Relaxed structures: MoSSe

One point defect at a time was put into MoSSe: S vacancy; Mo-on-S antisite; S interstitial. The perfect cell has 24 atoms. Its lattice was held, and the atoms relaxed.

A neutral S vacancy in MoSSe (P-6m2), 24-atom cell, relaxed in rev-vdW-DF2 (VASP):
{"group": "P3m1", "cell": {"a": 6.465, "c": 12.673}, "sites": [["Mo", "1a", 0, 0, 0.4993], ["Mo", "1b", "1/3", "2/3", 0], ["Mo", "3d", 0.3308, 0.1654, 0.0008], ["Mo", "3d", 0.5001, 0.0001, 0.499], ["S", "1a", 0, 0, 0.8816], ["S", "3d", 0.0028, 0.5014, 0.122], ["S", "3d", 0.503, 0.0061, 0.8786], ["Se", "1b", "1/3", "2/3", 0.3649], ["Se", "1b", "1/3", "2/3", 0.6334], ["Se", "3d", 0.3328, 0.1664, 0.3648], ["Se", "3d", 0.3334, 0.1667, 0.6336]]}

A neutral Mo-on-S antisite in MoSSe (P-6m2), 24-atom cell, spin-polarized, relaxed in rev-vdW-DF2 (VASP):
{"group": "P3m1", "cell": {"a": 6.465, "c": 12.673}, "sites": [["Mo", "1a", 0, 0, 0.1581], ["Mo", "1a", 0, 0, 0.4951], ["Mo", "1b", "1/3", "2/3", 0.0033], ["Mo", "3d", 0.0011, 0.5005, 0.4932], ["Mo", "3d", 0.3294, 0.1647, 0.0032], ["S", "1a", 0, 0, 0.8824], ["S", "3d", 0.0013, 0.5006, 0.8815], ["S", "3d", 0.0052, 0.5026, 0.1262], ["Se", "1b", "1/3", "2/3", 0.3588], ["Se", "1b", "1/3", "2/3", 0.6283], ["Se", "3d", 0.3304, 0.1652, 0.3588], ["Se", "3d", 0.3345, 0.1672, 0.6285]]}

A neutral S interstitial in MoSSe (P-6m2), 24-atom cell, relaxed in rev-vdW-DF2 (VASP):
25
Lattice="6.4655 0 0 -3.2327 5.5993 0 0 0 12.673" pbc="T T T"
S 0.035 1.786 1.215
S 3.267 1.766 1.395
S -1.596 4.543 1.36
S 1.665 4.543 1.36
Se 0.035 0.682 3.271
Se -1.564 2.789 4.947
Se 1.633 2.789 4.947
Se 0.035 5.567 4.925
S -3.198 5.554 5.342
Mo 3.267 1.848 6.625
Mo 0.035 1.877 6.701
Mo -1.55 4.628 6.686
Mo 1.619 4.628 6.686
Se 0.035 5.598 8.349
Se 1.671 2.769 8.356
Se 4.863 2.769 8.356
Se -3.198 5.57 8.367
S 0.035 1.769 10.944
S -1.563 4.565 10.95
S 1.632 4.565 10.95
S 3.267 1.74 10.964
Mo 1.675 2.703 12.47
Mo 4.859 2.703 12.47
Mo 0.035 5.485 12.519
Mo 3.267 5.467 12.451
